BeHgCdTe3 (Imm2)

BeHgCdTe3 was modelled from BeHgZnTe3 (Imm2; itself made from ZnTe by substitution) by replacing Zn by Cd.

Method
Our DFT code relaxed the cell in HSE06, with our DFT code's soft PAW datasets, plane waves to 420 eV, Gaussian smearing of 0.02 eV, and energies, forces and stresses corrected to twice the k-points along each axis by r2SCAN's change. That geometry also served for PBEsol+SOC (VASP). A copy was also relaxed with r2SCAN (our DFT code).

Computing times, on virtual CPUs of a shared AMD EPYC server
Method | k-points | One run
HSE06 (our DFT code) | 4×4×4 | 82 s on 2 CPUs
r2SCAN (our DFT code) | 6×6×6 | 1.7 min on 1 CPU
PBEsol+SOC (VASP) | 6×6×6 | not given
r2SCAN (our DFT code, second run) | 6×6×6 | 45 s on 1 CPU
revPBE0 (our DFT code) | 4×4×4 | 85 s on 2 CPUs
One run is the wall time to compute the 6-atom cell from scratch, at fixed geometry with those k-points, plus any analysis of its bands, orbitals and charges, which differs between methods. Semilocal runs correct the energies, forces and stresses of HSE06 (our DFT code) and revPBE0 (our DFT code) for a coarse k-mesh, and a single run's time leaves them out.

The HSE06 k-mesh is coarse, which can put its gap about 0.05 eV off.

Structure
The crystal is orthorhombic (Imm2). Its primitive cell in POSCAR format:
BeHgCdTe3
1.0
0 -4.3738 0
-4.361 0 0
2.1805 -2.1869 -9.6174
Be Cd Te Hg
1 1 3 1
Direct
0.4998 0.5002 0.0004
0.1588 0.8412 0.6825
0.7499 0.7501 0.5002
0.0658 0.4342 0.8684
0.4338 0.0662 0.1324
0.8419 0.1581 0.3161

Be has 4 Te at 2.52 to 2.53 Å; Cd has 4 Te at 2.80 to 2.82 Å; Hg has 4 Te at 2.81 Å.

Properties
Property | Method and value
Band gap (eV) | HSE06 gives 1.39, r2SCAN gives 0.99, PBEsol+SOC gives 0.29
Formation energy (eV/atom) | HSE06 gives −0.399, r2SCAN gives −0.353
Volume per atom (Å³) | HSE06 gives 30.57, r2SCAN gives 30.73
Harmonic-mean electron mass (m_e) | r2SCAN gives 0.098
Harmonic-mean hole mass (m_e) | r2SCAN gives 0.20

In HSE06 the gap is direct. GAM in the program VASP disagrees on the formation energy, giving −0.021 eV/atom. revPBE0 typically makes a semiconductor's gap 0.6 eV too wide. The hybrid revPBE0 in our DFT code disagrees on the band gap, giving 2.01 eV.

Stability
At 0 K, HSE06 finds no imaginary vibration at the zone centre.